Relaxed structures: CsNa2BiBr6

Biaxial strain was applied to CsNa2BiBr6 in the (0001) plane. Positive strain is tensile. Indices refer to the conventional cell of the ordered crystal (R3). The atoms and the rest of the lattice relaxed, so that the only stress is the imposed one.

CsNa2BiBr6 (R3), relaxed in r2SCAN+D4 (our DFT code):
{"group": "R3", "cell": {"a": 7.623, "c": 20.752}, "sites": [["Bi", "3a", 0, 0, 0.5213], ["Br", "9b", 0.0004, 0.3349, 0.1163], ["Br", "9b", 0.1212, 0.777, 0.2771], ["Cs", "3a", 0, 0, 0.9788], ["Na", "3a", 0, 0, 0.1895], ["Na", "3a", 0, 0, 0.7137]]}

CsNa2BiBr6 (R3), relaxed in WC (SIESTA):
{"group": "R3", "cell": {"a": 7.656, "c": 20.871}, "sites": [["Bi", "3a", 0, 0, 0.4794], ["Br", "9b", 0.0017, 0.3401, 0.2181], ["Br", "9b", 0.0119, 0.5607, 0.056], ["Cs", "3a", 0, 0, 0.0198], ["Na", "3a", 0, 0, 0.2858], ["Na", "3a", 0, 0, 0.8093]]}

CsNa2BiBr6 (R3), -2.4% biaxial strain in the (0001) plane, relaxed in r2SCAN (our DFT code):
{"group": "R3", "cell": {"a": 7.482, "c": 21.386}, "sites": [["Bi", "3a", 0, 0, 0.5224], ["Br", "9b", 0.0005, 0.3364, 0.1164], ["Br", "9b", 0.1254, 0.7859, 0.2766], ["Cs", "3a", 0, 0, 0.9828], ["Na", "3a", 0, 0, 0.188], ["Na", "3a", 0, 0, 0.7113]]}

CsNa2BiBr6 (R3), -2.4% biaxial strain in the (0001) plane, relaxed in PBEsol (our DFT code):
{"group": "R3", "cell": {"a": 7.427, "c": 21.271}, "sites": [["Bi", "3a", 0, 0, 0.4777], ["Br", "9b", 0.0004, 0.3293, 0.5511], ["Br", "9b", 0.0058, 0.5503, 0.0566], ["Cs", "3a", 0, 0, 0.0151], ["Na", "3a", 0, 0, 0.2887], ["Na", "3a", 0, 0, 0.8122]]}

CsNa2BiBr6 (R3), -2.4% biaxial strain in the (0001) plane, relaxed in WC (SIESTA):
{"group": "R3", "cell": {"a": 7.472, "c": 21.343}, "sites": [["Bi", "3a", 0, 0, 0.5222], ["Br", "9b", 0.0051, 0.3352, 0.1153], ["Br", "9b", 0.1242, 0.7861, 0.2778], ["Cs", "3a", 0, 0, 0.9818], ["Na", "3a", 0, 0, 0.1885], ["Na", "3a", 0, 0, 0.7118]]}

CsNa2BiBr6 (R3), -1.2% biaxial strain in the (0001) plane, relaxed in r2SCAN (our DFT code):
{"group": "R3", "cell": {"a": 7.574, "c": 21.151}, "sites": [["Bi", "3a", 0, 0, 0.5218], ["Br", "9b", 0.0012, 0.3364, 0.1165], ["Br", "9b", 0.1229, 0.7803, 0.2764], ["Cs", "3a", 0, 0, 0.9816], ["Na", "3a", 0, 0, 0.1888], ["Na", "3a", 0, 0, 0.7126]]}

CsNa2BiBr6 (R3), -1.2% biaxial strain in the (0001) plane, relaxed in PBEsol (our DFT code):
{"group": "R3", "cell": {"a": 7.518, "c": 21.033}, "sites": [["Bi", "3a", 0, 0, 0.4784], ["Br", "9b", 0.0014, 0.3295, 0.5511], ["Br", "9b", 0.0092, 0.5566, 0.0568], ["Cs", "3a", 0, 0, 0.0159], ["Na", "3a", 0, 0, 0.2875], ["Na", "3a", 0, 0, 0.8112]]}

CsNa2BiBr6 (R3), -1.2% biaxial strain in the (0001) plane, relaxed in WC (SIESTA):
{"group": "R3", "cell": {"a": 7.564, "c": 21.103}, "sites": [["Bi", "3a", 0, 0, 0.5215], ["Br", "9b", 0.0062, 0.3351, 0.1153], ["Br", "9b", 0.1212, 0.7797, 0.2777], ["Cs", "3a", 0, 0, 0.9807], ["Na", "3a", 0, 0, 0.1893], ["Na", "3a", 0, 0, 0.7133]]}

CsNa2BiBr6 (R3), +1.2% biaxial strain in the (0001) plane, relaxed in r2SCAN (our DFT code):
{"group": "R3", "cell": {"a": 7.758, "c": 20.687}, "sites": [["Bi", "3a", 0, 0, 0.5205], ["Br", "9b", 0.0008, 0.331, 0.4499], ["Br", "9b", 0.1176, 0.768, 0.276], ["Cs", "3a", 0, 0, 0.9795], ["Na", "3a", 0, 0, 0.1909], ["Na", "3a", 0, 0, 0.7149]]}

CsNa2BiBr6 (R3), +1.2% biaxial strain in the (0001) plane, relaxed in PBEsol (our DFT code):
{"group": "R3", "cell": {"a": 7.701, "c": 20.559}, "sites": [["Bi", "3a", 0, 0, 0.52], ["Br", "9b", 0.0067, 0.3368, 0.1155], ["Br", "9b", 0.1137, 0.7635, 0.276], ["Cs", "3a", 0, 0, 0.9826], ["Na", "3a", 0, 0, 0.1913], ["Na", "3a", 0, 0, 0.7149]]}

CsNa2BiBr6 (R3), +1.2% biaxial strain in the (0001) plane, relaxed in WC (SIESTA):
{"group": "R3", "cell": {"a": 7.748, "c": 20.636}, "sites": [["Bi", "3a", 0, 0, 0.4802], ["Br", "9b", 0.0017, 0.3407, 0.2181], ["Br", "9b", 0.016, 0.5677, 0.0563], ["Cs", "3a", 0, 0, 0.0204], ["Na", "3a", 0, 0, 0.2846], ["Na", "3a", 0, 0, 0.8083]]}

CsNa2BiBr6 (R3), +2.4% biaxial strain in the (0001) plane, relaxed in r2SCAN (our DFT code):
{"group": "R3", "cell": {"a": 7.85, "c": 20.456}, "sites": [["Bi", "3a", 0, 0, 0.4803], ["Br", "9b", 0.0032, 0.3361, 0.2168], ["Br", "9b", 0.0202, 0.5718, 0.0576], ["Cs", "3a", 0, 0, 0.0214], ["Na", "3a", 0, 0, 0.284], ["Na", "3a", 0, 0, 0.8079]]}

CsNa2BiBr6 (R3), +2.4% biaxial strain in the (0001) plane, relaxed in PBEsol (our DFT code):
{"group": "R3", "cell": {"a": 7.792, "c": 20.322}, "sites": [["Bi", "3a", 0, 0, 0.481], ["Br", "9b", 0.0034, 0.3405, 0.2178], ["Br", "9b", 0.0211, 0.5767, 0.0576], ["Cs", "3a", 0, 0, 0.0179], ["Na", "3a", 0, 0, 0.284], ["Na", "3a", 0, 0, 0.8073]]}

CsNa2BiBr6 (R3), +2.4% biaxial strain in the (0001) plane, relaxed in r2SCAN+D4 (our DFT code):
{"group": "R3", "cell": {"a": 7.806, "c": 20.277}, "sites": [["Bi", "3a", 0, 0, 0.5197], ["Br", "9b", 0.0003, 0.3323, 0.4498], ["Br", "9b", 0.1158, 0.7642, 0.2766], ["Cs", "3a", 0, 0, 0.9766], ["Na", "3a", 0, 0, 0.1918], ["Na", "3a", 0, 0, 0.716]]}

CsNa2BiBr6 (R3), +2.4% biaxial strain in the (0001) plane, relaxed in WC (SIESTA):
{"group": "R3", "cell": {"a": 7.839, "c": 20.41}, "sites": [["Bi", "3a", 0, 0, 0.5188], ["Br", "9b", 0.0078, 0.3352, 0.1153], ["Br", "9b", 0.1119, 0.7585, 0.2767], ["Cs", "3a", 0, 0, 0.9793], ["Na", "3a", 0, 0, 0.1929], ["Na", "3a", 0, 0, 0.7163]]}

CsNa2BiBr6 (R3), +2.4% biaxial strain in the (0001) plane, other dimensions held, relaxed in r2SCAN (our DFT code):
{"group": "R3", "cell": {"a": 7.85, "c": 20.918}, "sites": [["Bi", "3a", 0, 0, 0.48], ["Br", "9b", 0.0057, 0.3383, 0.2166], ["Br", "9b", 0.0203, 0.5721, 0.0589], ["Cs", "3a", 0, 0, 0.0174], ["Na", "3a", 0, 0, 0.2847], ["Na", "3a", 0, 0, 0.8081]]}

CsNa2BiBr6 (R3), +2.4% biaxial strain in the (0001) plane, other dimensions held, relaxed in PBEsol (our DFT code):
{"group": "R3", "cell": {"a": 7.792, "c": 20.796}, "sites": [["Bi", "3a", 0, 0, 0.4806], ["Br", "9b", 0.0031, 0.3276, 0.5507], ["Br", "9b", 0.0214, 0.5778, 0.059], ["Cs", "3a", 0, 0, 0.0141], ["Na", "3a", 0, 0, 0.2851], ["Na", "3a", 0, 0, 0.8075]]}

CsNa2BiBr6 (R3), +2.4% biaxial strain in the (0001) plane, other dimensions held, relaxed in WC (SIESTA):
{"group": "R3", "cell": {"a": 7.839, "c": 20.869}, "sites": [["Bi", "3a", 0, 0, 0.5193], ["Br", "9b", 0.0095, 0.3375, 0.1158], ["Br", "9b", 0.112, 0.7584, 0.2755], ["Cs", "3a", 0, 0, 0.9823], ["Na", "3a", 0, 0, 0.1925], ["Na", "3a", 0, 0, 0.7153]]}
